Relaxed structures: SnGe4Si

Biaxial strain was applied to SnGe4Si in the (11-20) plane. Positive strain is tensile. Indices refer to the conventional cell of the ordered crystal (P3m1). The atoms and the rest of the lattice relaxed, so that the only stress is the imposed one.

SnGe4Si (P3m1), -0.75% biaxial strain in the (11-20) plane, relaxed in PBE:
{"group": "Cm", "cell": {"a": 7.127, "b": 4.165, "c": 10.089, "beta": 90.0}, "sites": [["Ge", "2a", 0.1654, 0.5, 0.1018], ["Ge", "2a", 0.3332, 0, 0.4119], ["Ge", "2a", 0.3336, 0, 0.6588], ["Ge", "2a", 0.4993, 0.5, 0.7367], ["Si", "2a", 0.1674, 0.5, 0.3401], ["Sn", "2a", 0.001, 0, 0.0007]]}

SnGe4Si (P3m1), -1.5% biaxial strain in the (11-20) plane, relaxed in PBE:
{"group": "Cm", "cell": {"a": 7.073, "b": 4.181, "c": 10.013, "beta": 90.0}, "sites": [["Ge", "2a", 0.1649, 0.5, 0.1016], ["Ge", "2a", 0.333, 0, 0.4116], ["Ge", "2a", 0.3337, 0, 0.6591], ["Ge", "2a", 0.4985, 0.5, 0.7364], ["Si", "2a", 0.168, 0.5, 0.3405], ["Sn", "2a", 0.0019, 0, 0.0008]]}

SnGe4Si (P3m1), -2.25% biaxial strain in the (11-20) plane, relaxed in PBE:
{"group": "Cm", "cell": {"a": 7.019, "b": 4.201, "c": 9.936, "beta": 90.0}, "sites": [["Ge", "2a", 0.1641, 0.5, 0.1011], ["Ge", "2a", 0.3328, 0, 0.4112], ["Ge", "2a", 0.3339, 0, 0.6595], ["Ge", "2a", 0.4974, 0.5, 0.736], ["Si", "2a", 0.1689, 0.5, 0.341], ["Sn", "2a", 0.003, 0, 0.0012]]}

SnGe4Si (P3m1), -2.25% biaxial strain in the (11-20) plane, other dimensions held, relaxed in PBE:
{"group": "Cm", "cell": {"a": 7.019, "b": 4.146, "c": 9.936, "beta": 90.0}, "sites": [["Ge", "2a", 0.1649, 0.5, 0.1018], ["Ge", "2a", 0.3331, 0, 0.4116], ["Ge", "2a", 0.3337, 0, 0.6591], ["Ge", "2a", 0.4983, 0.5, 0.7361], ["Si", "2a", 0.1682, 0.5, 0.3409], ["Sn", "2a", 0.0019, 0, 0.0004]]}
